Relaxed structures: Li3AgF6

In Li3AgF6, every Ag atom was replaced by Cu or Au. Each began in the structure of Li3AgF6, and the atoms and the lattice relaxed within its symmetry.

Li3AgF6 (R3), relaxed in PBEsol (VASP):
{"group": "R3", "cell": {"a": 5.11, "c": 13.891}, "sites": [["Ag", "3a", 0, 0, 0.696], ["F", "9b", 0.0046, 0.6878, 0.6], ["F", "9b", 0.0068, 0.3064, 0.1029], ["Li", "3a", 0, 0, 0.2033], ["Li", "3a", 0, 0, 0.4927], ["Li", "3a", 0, 0, 0.9994]]}

Li3CuF6 (R3), spin-polarized, relaxed in PBEsol (VASP):
{"group": "R3", "cell": {"a": 4.965, "c": 13.522}, "sites": [["Cu", "3a", 0, 0, 0.6924], ["F", "9b", 0.029, 0.3387, 0.7667], ["F", "9b", 0.0336, 0.6703, 0.2711], ["Li", "3a", 0, 0, 0.0002], ["Li", "3a", 0, 0, 0.2043], ["Li", "3a", 0, 0, 0.4898]]}

Li3AuF6 (R3), relaxed in PBEsol (VASP):
{"group": "R3", "cell": {"a": 5.15, "c": 13.979}, "sites": [["Au", "3a", 0, 0, 0.3036], ["F", "9b", 0.0168, 0.6717, 0.0669], ["F", "9b", 0.0383, 0.3589, 0.5632], ["Li", "3a", 0, 0, 0.001], ["Li", "3a", 0, 0, 0.5078], ["Li", "3a", 0, 0, 0.7972]]}

Li3CuF6 (R3), held on the lattice of Li3AgF6, spin-polarized, relaxed in r2SCAN (VASP):
{"group": "R3", "cell": {"a": 5.081, "c": 13.838}, "sites": [["Cu", "3a", 0, 0, 0.3087], ["F", "9b", 0.0051, 0.7054, 0.394], ["F", "9b", 0.0286, 0.3348, 0.9023], ["Li", "3a", 0, 0, 0.5134], ["Li", "3a", 0, 0, 0.7906], ["Li", "3a", 0, 0, 0.9981]]}

Li3CuF6 (R3), held on the lattice of Li3AgF6, spin-polarized, relaxed in PBEsol (VASP):
{"group": "R3", "cell": {"a": 5.11, "c": 13.892}, "sites": [["Cu", "3a", 0, 0, 0.3085], ["F", "9b", 0.0049, 0.706, 0.3941], ["F", "9b", 0.0297, 0.3344, 0.9022], ["Li", "3a", 0, 0, 0.5136], ["Li", "3a", 0, 0, 0.7901], ["Li", "3a", 0, 0, 0.9989]]}
